Relaxed structures: K2Se5

Films of K2Se5 were cut with (010) or (110) faces. Each has the bulk's composition, and bare surfaces. The in-plane lattice was held at the bulk's, and all atoms relaxed.

The (010) surface of K2Se5 (C2/m), 12.4 Å film, relaxed in HSE06:
21
Lattice="9.682 -0.1219 0 -0.3078 5.1289 0 0 0 25.0899" pbc="T T F"
Se 4.036 0.779 6.432
Se 5.338 4.228 6.432
Se 4.687 2.504 8.18
K 7.551 0.857 8.574
K 1.823 4.15 8.574
Se 4.018 0.785 10.368
Se 5.356 4.222 10.368
Se 0.678 1.725 10.611
Se 8.696 3.282 10.611
Se 0 0 12.545
K 6.434 1.62 12.545
K 2.94 3.387 12.545
Se 0.678 1.725 14.479
Se 8.696 3.282 14.479
Se 4.018 0.785 14.722
Se 5.356 4.222 14.722
K 7.551 0.857 16.516
K 1.823 4.15 16.516
Se 4.687 2.504 16.91
Se 4.036 0.779 18.658
Se 5.338 4.228 18.658

The (010) surface of K2Se5 (C2/m), 12.4 Å film, relaxed in PBEsol:
21
Lattice="9.1533 -0.0004 0 -0.226 5.1256 0 0 0 25.0899" pbc="T T F"
Se 3.798 0.865 6.515
Se 5.129 4.26 6.515
Se 4.464 2.563 8.318
K 7.213 0.909 8.589
K 1.714 4.216 8.589
Se 3.749 0.865 10.439
Se 5.178 4.261 10.439
Se 0.741 1.703 10.608
Se 8.186 3.423 10.608
Se 0 0 12.545
K 6.156 1.665 12.545
K 2.771 3.461 12.545
Se 0.741 1.703 14.482
Se 8.186 3.423 14.482
Se 3.749 0.865 14.65
Se 5.178 4.261 14.65
K 7.213 0.909 16.501
K 1.714 4.216 16.501
Se 4.464 2.563 16.772
Se 3.798 0.865 18.575
Se 5.129 4.26 18.575

The (010) surface of K2Se5 (C2/m), 12.4 Å film, relaxed in r2SCAN:
21
Lattice="9.5242 -0.096 0 -0.2887 5.1572 0 0 0 25.0899" pbc="T T F"
Se 3.965 0.799 6.446
Se 5.27 4.262 6.446
Se 4.618 2.531 8.232
K 7.441 0.866 8.571
K 1.794 4.195 8.571
Se 3.939 0.802 10.421
Se 5.296 4.259 10.421
Se 0.695 1.734 10.584
Se 8.54 3.327 10.584
Se 0 0 12.545
K 6.374 1.644 12.545
K 2.861 3.418 12.545
Se 0.695 1.734 14.506
Se 8.54 3.327 14.506
Se 3.939 0.802 14.669
Se 5.296 4.259 14.669
K 7.441 0.866 16.519
K 1.794 4.195 16.519
Se 4.618 2.531 16.858
Se 3.965 0.799 18.644
Se 5.27 4.262 18.644

The (110) surface of K2Se5 (C2/m), 12.3 Å film, relaxed in HSE06:
14
Lattice="5.1374 0.0606 0 -2.295 6.3709 0 0 0 23.0516" pbc="T T F"
Se 4.423 1.213 6.367
K -1.449 4.567 6.458
Se 0.924 2.572 7.265
Se 2.99 0.544 8.223
Se 2.059 5.151 9.228
K -0.439 2.795 10.361
Se -1.366 6.155 10.435
Se 2.267 2.215 12.616
K 1.34 5.575 12.69
Se -1.158 3.219 13.824
Se 0.206 1.455 14.829
Se -0.023 5.798 15.786
K 2.349 3.803 16.594
Se 3.911 0.847 16.684

The (110) surface of K2Se5 (C2/m), 12.3 Å film, relaxed in PBEsol:
14
Lattice="5.1306 0.0002 0 -2.3637 6.1593 0 0 0 23.0516" pbc="T T F"
Se 4.438 1.366 6.502
K -1.405 4.643 6.633
Se 1.07 2.566 7.542
Se 2.814 0.692 8.404
Se 2.037 4.957 9.351
K -0.577 2.786 10.417
Se -1.288 6.11 10.431
Se 2.094 1.938 12.621
K 1.383 5.262 12.635
Se 3.899 3.091 13.7
Se 0.356 1.197 14.647
Se -0.263 5.482 15.51
K 2.211 3.405 16.418
Se 3.863 0.523 16.55

The (110) surface of K2Se5 (C2/m), 12.3 Å film, relaxed in r2SCAN:
14
Lattice="5.1649 0.0456 0 -2.3249 6.2969 0 0 0 23.0516" pbc="T T F"
Se 4.411 1.282 6.407
K -1.43 4.609 6.561
Se 0.978 2.499 7.379
Se 2.842 0.613 8.315
Se 2.074 5.077 9.317
K -0.529 2.803 10.38
Se -1.324 6.162 10.411
Se 2.207 2.1 12.641
K 1.412 5.459 12.672
Se 3.974 3.231 13.734
Se 0.365 1.353 14.736
Se -0.095 5.763 15.673
K 2.312 3.654 16.49
Se 3.962 0.729 16.645
